Relaxed structures: AlVC2

In AlVC2, every V atom was replaced by Nb or Ta. Each began in the structure of AlVC2, and the atoms and the lattice relaxed within its symmetry.

AlNbC2 (P63mc), held on the lattice of AlVC2, relaxed in PBEsol (VASP):
{"group": "P6_3mc", "cell": {"a": 3.292, "c": 9.823}, "sites": [["Al", "2b", "1/3", "2/3", 0.5525], ["C", "2a", 0, 0, 0.0094], ["C", "2b", "1/3", "2/3", 0.7535], ["Nb", "2a", 0, 0, 0.3085]]}
